Relaxed structures: Nb6AsP5

A uniaxial stress strained Nb6AsP5 along [010]. Positive strain is tensile. Indices refer to the conventional cell of the ordered crystal (Imm2). On the tetragonal axes of the simpler crystal in which P and As aren't told apart, [010] is of the type <100>. The atoms and the rest of the lattice relaxed, so that the only stress is the imposed one.

Nb6AsP5 (Imm2), +0.8% uniaxial strain along [010], relaxed in PBEsol (VASP):
{"group": "Imm2", "cell": {"a": 3.334, "b": 10.079, "c": 11.315}, "sites": [["As", "2a", 0, 0, 0.0814], ["Nb", "2a", 0, 0, 0.5005], ["Nb", "2b", 0, 0.5, 0.7549], ["Nb", "4d", 0, 0.1666, 0.7506], ["Nb", "4d", 0, 0.3279, 0.4979], ["P", "2b", 0, 0.5, 0.3331], ["P", "4d", 0, 0.1661, 0.3321], ["P", "4d", 0, 0.3348, 0.0825]]}

Nb6AsP5 (Imm2), +1.6% uniaxial strain along [010], relaxed in PBEsol (VASP):
{"group": "Imm2", "cell": {"a": 3.324, "b": 10.159, "c": 11.29}, "sites": [["As", "2a", 0, 0, 0.0809], ["Nb", "2a", 0, 0, 0.5005], ["Nb", "2b", 0, 0.5, 0.7552], ["Nb", "4d", 0, 0.1666, 0.7508], ["Nb", "4d", 0, 0.3278, 0.4978], ["P", "2b", 0, 0.5, 0.3332], ["P", "4d", 0, 0.1661, 0.3321], ["P", "4d", 0, 0.3348, 0.0822]]}

Nb6AsP5 (Imm2), +2.4% uniaxial strain along [010], relaxed in PBEsol (VASP):
{"group": "Imm2", "cell": {"a": 3.315, "b": 10.239, "c": 11.266}, "sites": [["As", "2a", 0, 0, 0.0805], ["Nb", "2a", 0, 0, 0.5005], ["Nb", "2b", 0, 0.5, 0.7555], ["Nb", "4d", 0, 0.1666, 0.7511], ["Nb", "4d", 0, 0.3277, 0.4978], ["P", "2b", 0, 0.5, 0.3332], ["P", "4d", 0, 0.1661, 0.3322], ["P", "4d", 0, 0.3349, 0.0819]]}

Nb6AsP5 (Imm2), +2.4% uniaxial strain along [010], other dimensions held, relaxed in PBEsol (VASP):
{"group": "Imm2", "cell": {"a": 3.344, "b": 10.239, "c": 11.34}, "sites": [["As", "2a", 0, 0, 0.0809], ["Nb", "2a", 0, 0, 0.5005], ["Nb", "2b", 0, 0.5, 0.7553], ["Nb", "4d", 0, 0.1666, 0.7509], ["Nb", "4d", 0, 0.3277, 0.4978], ["P", "2b", 0, 0.5, 0.3331], ["P", "4d", 0, 0.1661, 0.3322], ["P", "4d", 0, 0.3348, 0.0822]]}
